Relaxed structures: Hf5IrNi2

One point defect at a time was put into Hf5IrNi2: Hf vacancy (15-fold site); Ni-on-Hf antisite (15-fold site). The perfect cell has 32 atoms. Its lattice was held, and the atoms relaxed.

Hf5IrNi2 (Fmmm), relaxed in r2SCAN+rVV10:
{"group": "Fmmm", "cell": {"a": 9.135, "b": 9.135, "c": 13.726}, "sites": [["Hf", "8e", 0.25, 0.25, 0], ["Hf", "16m", 0, 0.1717, 0.149], ["Hf", "16n", 0.1716, 0, 0.3511], ["Ir", "8f", 0.25, 0.25, 0.25], ["Ni", "8g", 0.1296, 0, 0], ["Ni", "8h", 0, 0.1298, 0.5]]}

A neutral Hf vacancy (15-fold site) in Hf5IrNi2 (Fmmm), 32-atom cell, relaxed in r2SCAN:
31
Lattice="3.2386 3.2386 -6.8991 3.2386 3.2386 6.8991 6.4772 -6.4772 0" pbc="T T T"
Hf 8.761 -0.955 -4.866
Hf 4.358 1.119 -4.807
Ir 9.738 -3.179 -3.46
Ir 6.537 0.022 -3.46
Hf 7.559 -2.157 -2.147
Hf 10.843 -1.171 -1.998
Hf 4.367 -1.111 -2.025
Hf 2.128 1.129 -2.025
Hf 8.545 1.127 -1.998
Hf 5.323 2.084 -1.892
Ni 7.184 -4.162 -0.136
Ni 5.553 -2.531 -0.136
Ni 9.068 -0.648 -0.061
Ni 2.434 -0.805 -0.009
Ni 4.121 0.882 0.02
Ni 10.741 1.025 -0.021
Ni 7.262 2.31 0.025
Hf 9.663 3.254 -0.017
Ni 5.549 4.023 0.025
Hf 6.493 6.424 -0.017
Hf 9.414 -3.092 0.22
Hf 6.624 -0.301 0.22
Hf 4.309 -1.101 2.044
Hf 2.137 1.07 2.044
Hf 5.359 2.12 1.975
Hf 10.884 -1.051 2.069
Hf 8.665 1.169 2.069
Ir 6.396 0.055 3.453
Ir 3.294 3.158 3.453
Hf 8.522 -1.194 4.558
Hf 4.334 1.096 4.842

A neutral Hf vacancy (15-fold site) in Hf5IrNi2 (Fmmm), 32-atom cell, relaxed in PBEsol:
31
Lattice="3.2223 3.2223 -6.8156 3.2223 3.2223 6.8156 6.445 -6.445 0" pbc="T T T"
Hf 8.729 -0.938 -4.796
Hf 4.327 1.105 -4.753
Ir 9.683 -3.169 -3.413
Ir 6.498 0.015 -3.413
Hf 7.523 -2.144 -2.102
Hf 10.781 -1.152 -1.967
Hf 4.33 -1.098 -2.02
Hf 2.124 1.107 -2.02
Hf 8.516 1.113 -1.967
Hf 5.31 2.087 -1.892
Ni 7.169 -4.129 -0.129
Ni 5.539 -2.498 -0.129
Ni 8.983 -0.684 -0.062
Ni 2.411 -0.812 -0.01
Ni 4.091 0.868 0.009
Ni 10.654 0.987 -0.007
Ni 7.234 2.315 0.023
Hf 9.631 3.236 -0.015
Ni 5.537 4.012 0.023
Hf 6.459 6.409 -0.015
Hf 9.418 -3.116 0.199
Hf 6.552 -0.249 0.199
Hf 4.277 -1.091 2.035
Hf 10.817 -1.041 2.036
Hf 2.131 1.055 2.035
Hf 8.626 1.15 2.036
Hf 5.344 2.121 1.972
Ir 6.377 0.044 3.403
Ir 3.266 3.154 3.403
Hf 8.487 -1.181 4.522
Hf 4.307 1.084 4.782

A neutral Hf vacancy (15-fold site) in Hf5IrNi2 (Fmmm), 32-atom cell, relaxed in r2SCAN+rVV10:
31
Lattice="3.2296 3.2296 -6.863 3.2296 3.2296 6.863 6.4592 -6.4592 0" pbc="T T T"
Hf 8.755 -0.934 -4.835
Hf 4.34 1.11 -4.781
Ir 9.71 -3.17 -3.441
Ir 6.519 0.021 -3.441
Hf 7.536 -2.153 -2.137
Hf 10.81 -1.164 -1.987
Hf 4.351 -1.102 -2.015
Hf 2.127 1.121 -2.015
Hf 8.525 1.121 -1.987
Hf 5.311 2.081 -1.883
Ni 7.159 -4.154 -0.141
Ni 5.535 -2.529 -0.141
Ni 9.049 -0.64 -0.054
Ni 2.427 -0.802 -0.015
Ni 4.111 0.882 0.021
Ni 10.721 1.032 -0.02
Ni 7.239 2.301 0.026
Hf 9.633 3.244 -0.017
Ni 5.531 4.009 0.026
Hf 6.473 6.403 -0.017
Hf 9.377 -3.079 0.23
Hf 6.61 -0.312 0.23
Hf 4.291 -1.095 2.031
Hf 2.135 1.061 2.031
Hf 5.348 2.118 1.968
Hf 10.852 -1.042 2.059
Hf 8.647 1.163 2.059
Ir 6.378 0.048 3.428
Ir 3.278 3.148 3.428
Hf 8.5 -1.189 4.526
Hf 4.317 1.087 4.818

A neutral Ni-on-Hf antisite (15-fold site) in Hf5IrNi2 (Fmmm), 32-atom cell, relaxed in r2SCAN:
32
Lattice="3.2386 3.2386 -6.8991 3.2386 3.2386 6.8991 6.4772 -6.4772 0" pbc="T T T"
Hf 8.737 -0.978 -4.807
Hf 4.386 1.147 -4.845
Ir 6.484 0.017 -3.452
Ir 3.256 3.246 -3.452
Hf 7.567 -2.148 -2.132
Hf 10.823 -1.121 -2.101
Hf 8.595 1.107 -2.101
Hf 4.373 -1.124 -1.98
Hf 2.115 1.134 -1.98
Hf 5.34 2.101 -1.936
Ni 7.22 -4.114 -0.05
Ni 5.602 -2.496 -0.05
Ni 9.053 -0.663 -0.097
Ni 2.419 -0.82 0.007
Ni 4.134 0.895 0.01
Ni 10.696 0.98 -0.036
Ni 7.286 2.334 -0.011
Hf 9.67 3.22 -0.032
Ni 5.573 4.047 -0.011
Hf 6.458 6.432 -0.032
Hf 9.489 -3.082 0.176
Hf 6.633 -0.226 0.176
Hf 4.361 -1.116 1.992
Hf 2.123 1.123 1.992
Hf 5.37 2.131 1.984
Hf 10.867 -1.068 2.097
Hf 8.648 1.151 2.097
Ni 7.339 -2.377 2.329
Ir 6.451 0.073 3.415
Ir 3.311 3.212 3.415
Hf 8.53 -1.186 4.609
Hf 4.362 1.123 4.81

A neutral Ni-on-Hf antisite (15-fold site) in Hf5IrNi2 (Fmmm), 32-atom cell, relaxed in PBEsol:
32
Lattice="3.2223 3.2223 -6.8156 3.2223 3.2223 6.8156 6.445 -6.445 0" pbc="T T T"
Hf 4.348 1.125 -4.789
Hf 8.704 -0.964 -4.75
Ir 6.457 0.015 -3.411
Ir 3.238 3.234 -3.411
Hf 7.528 -2.14 -2.085
Hf 4.335 -1.114 -1.988
Hf 10.758 -1.107 -2.048
Hf 2.109 1.112 -1.988
Hf 8.56 1.091 -2.048
Hf 5.327 2.105 -1.93
Ni 8.944 -0.723 -0.06
Ni 7.214 -4.076 -0.042
Ni 5.592 -2.453 -0.042
Ni 2.398 -0.824 0.009
Ni 4.095 0.872 -0.003
Ni 10.593 0.926 -0.027
Ni 7.266 2.343 -0.007
Ni 5.566 4.043 -0.007
Hf 9.497 -3.119 0.156
Hf 6.548 -0.17 0.156
Hf 4.327 -1.109 1.997
Hf 2.114 1.104 1.997
Hf 5.352 2.13 1.984
Hf 10.797 -1.058 2.052
Hf 8.609 1.129 2.052
Ni 7.344 -2.324 2.22
Ir 6.422 0.058 3.373
Ir 3.281 3.199 3.373
Hf 8.495 -1.173 4.558
Hf 4.331 1.109 4.763
Hf 6.432 -0.014 6.788
Hf 3.208 3.209 6.788

A neutral Ni-on-Hf antisite (15-fold site) in Hf5IrNi2 (Fmmm), 32-atom cell, relaxed in r2SCAN+rVV10:
32
Lattice="3.2296 3.2296 -6.863 3.2296 3.2296 6.863 6.4592 -6.4592 0" pbc="T T T"
Hf 8.717 -0.972 -4.783
Hf 4.367 1.138 -4.819
Ir 6.468 0.017 -3.434
Ir 3.247 3.239 -3.434
Hf 7.545 -2.144 -2.118
Hf 10.791 -1.114 -2.084
Hf 8.575 1.102 -2.084
Hf 4.356 -1.117 -1.975
Hf 2.113 1.126 -1.975
Hf 5.329 2.1 -1.928
Ni 7.201 -4.102 -0.051
Ni 5.587 -2.488 -0.051
Ni 9.021 -0.668 -0.087
Ni 2.412 -0.817 0.006
Ni 4.12 0.891 0.01
Ni 10.662 0.973 -0.034
Ni 7.267 2.33 -0.009
Hf 9.646 3.212 -0.031
Ni 5.56 4.037 -0.009
Hf 6.442 6.417 -0.031
Hf 9.466 -3.081 0.175
Hf 6.608 -0.223 0.175
Hf 4.344 -1.111 1.986
Hf 2.119 1.114 1.986
Hf 5.359 2.129 1.978
Hf 10.832 -1.062 2.082
Hf 8.627 1.143 2.082
Ni 7.328 -2.361 2.295
Ir 6.433 0.068 3.395
Ir 3.298 3.204 3.395
Hf 8.51 -1.179 4.585
Hf 4.346 1.116 4.787
